Relaxed structures: LaZnSi

Films of LaZnSi with (100) faces were cut to different thicknesses. Each has the bulk's composition, and bare surfaces. Indices refer to the conventional cell of the ordered crystal (I-4m2). The in-plane lattice was held at the bulk's, and all atoms relaxed.

The (100) surface of LaZnSi (I-4m2), 4.2 Å film, relaxed in r2SCAN:
12
Lattice="4.2925 0 0 0 14.5774 0 0 0 15.1153" pbc="T T F"
La 0 3.46 5.887
Zn 2.146 0.895 6.098
La 2.146 7.797 6.845
Zn 2.146 13.165 7.078
Si 0 9.892 7.259
Si 2.146 4.879 7.409
Si 0 12.168 7.707
Si 2.146 2.604 7.856
Zn 0 5.876 8.037
La 0 0.508 8.27
Zn 0 8.184 9.018
La 2.146 10.748 9.228

The (100) surface of LaZnSi (I-4m2), 4.2 Å film, relaxed in PBEsol:
12
Lattice="4.2306 0 0 0 14.4493 0 0 0 15.1153" pbc="T T F"
La 0 3.469 5.997
Zn 2.115 0.929 6.108
La 2.115 7.679 6.841
Zn 2.115 13.061 6.988
Si 0 9.772 7.181
Si 2.115 4.826 7.537
Si 0 12.051 7.578
Si 2.115 2.547 7.934
Zn 0 5.836 8.127
La 0 0.454 8.274
Zn 0 8.153 9.007
La 2.115 10.693 9.119

The (100) surface of LaZnSi (I-4m2), 6.3 Å film, relaxed in r2SCAN:
18
Lattice="4.2925 0 0 0 14.5774 0 0 0 17.2305" pbc="T T F"
La 2.146 7.488 6.49
Si 0 9.71 6.489
Zn 2.146 13.26 6.504
Zn 2.146 1.164 6.615
Si 0 12.043 6.634
La 0 3.655 6.655
Si 2.146 2.558 8.615
Si 2.146 4.922 8.615
Zn 0 6.138 8.615
Zn 0 8.554 8.615
La 2.146 10.875 8.615
La 0 14.443 8.615
Zn 2.146 1.164 10.615
La 0 3.655 10.575
Si 0 12.043 10.597
La 2.146 7.488 10.741
Si 0 9.71 10.742
Zn 2.146 13.26 10.727

The (100) surface of LaZnSi (I-4m2), 6.3 Å film, relaxed in PBEsol:
18
Lattice="4.2306 0 0 0 14.4493 0 0 0 17.2305" pbc="T T F"
La 2.115 7.363 6.525
Si 0 9.608 6.503
Zn 2.115 1.18 6.586
Zn 2.115 13.16 6.62
La 0 3.648 6.663
Si 0 11.936 6.775
Si 2.115 2.532 8.615
Si 2.115 4.888 8.615
Zn 0 6.075 8.615
Zn 0 8.458 8.615
La 2.115 10.729 8.615
La 0 14.406 8.615
Si 0 11.936 10.456
Zn 2.115 1.18 10.645
La 0 3.648 10.568
Zn 2.115 13.16 10.611
La 2.115 7.363 10.705
Si 0 9.608 10.728

The (100) surface of LaZnSi (I-4m2), 8.5 Å film, relaxed in r2SCAN:
24
Lattice="4.2925 0 0 0 14.5774 0 0 0 19.3458" pbc="T T F"
Zn 2.146 1.158 6.374
La 0 3.551 6.503
La 2.146 7.591 6.497
Zn 2.146 13.25 6.499
Si 0 9.741 6.575
Si 0 12.065 6.731
Zn 0 6.09 8.284
Si 2.146 4.851 8.431
Si 2.146 2.452 8.488
La 0 14.517 8.559
Zn 0 8.546 8.679
La 2.146 10.941 8.7
La 0 3.652 10.645
Zn 2.146 1.257 10.667
La 2.146 7.228 10.787
Si 0 9.74 10.858
Si 0 12.14 10.915
Zn 2.146 13.379 11.061
Si 2.146 4.776 12.614
La 0 0.302 12.849
Si 2.146 2.453 12.77
Zn 0 5.961 12.846
La 2.146 10.84 12.843
Zn 0 8.447 12.972

The (100) surface of LaZnSi (I-4m2), 8.5 Å film, relaxed in PBEsol:
24
Lattice="4.2306 0 0 0 14.4493 0 0 0 19.3458" pbc="T T F"
Zn 2.115 1.148 6.395
La 0 3.576 6.56
La 2.115 7.453 6.573
Si 0 9.62 6.593
Zn 2.115 13.125 6.554
Si 0 11.941 6.8
Zn 0 6.045 8.406
Si 2.115 2.447 8.503
Si 2.115 4.832 8.479
La 0 14.424 8.536
Zn 0 8.477 8.703
La 2.115 10.831 8.72
Zn 2.115 1.252 10.642
La 0 3.607 10.626
La 2.115 7.199 10.809
Si 0 9.672 10.843
Si 0 12.057 10.867
Zn 2.115 13.27 10.94
Si 2.115 4.716 12.546
La 0 0.229 12.773
Si 2.115 2.396 12.753
Zn 0 5.9 12.791
La 2.115 10.801 12.786
Zn 0 8.373 12.951
